Relaxed structures: Na2S

In Na2S, a fraction x of the Na atoms was replaced by K. Every composition used one cell of 12 atoms with 8 of these sites, and the atoms and the lattice relaxed.

K3Na5S4 (P-43m), unstable to distortion according to a learned potential, relaxed in LDA (Quantum ESPRESSO):
{"group": "P-43m", "cell": {"a": 6.726}, "sites": [["K", "3c", 0, 0.5, 0.5], ["Na", "1a", 0, 0, 0], ["Na", "1b", 0.5, 0.5, 0.5], ["Na", "3d", 0, 0, 0.5], ["S", "4e", 0.2401, 0.2401, 0.2401]]}

K5Na3S4 (P-43m), relaxed in LDA (Quantum ESPRESSO):
{"group": "P-43m", "cell": {"a": 6.921}, "sites": [["K", "1a", 0, 0, 0], ["K", "1b", 0.5, 0.5, 0.5], ["K", "3d", 0, 0, 0.5], ["Na", "3c", 0, 0.5, 0.5], ["S", "4e", 0.2557, 0.2557, 0.7443]]}

K7NaS4 (P-43m), relaxed in LDA (Quantum ESPRESSO):
{"group": "P-43m", "cell": {"a": 7.084}, "sites": [["K", "1a", 0, 0, 0], ["K", "3c", 0, 0.5, 0.5], ["K", "3d", 0, 0, 0.5], ["Na", "1b", 0.5, 0.5, 0.5], ["S", "4e", 0.2566, 0.2566, 0.2566]]}
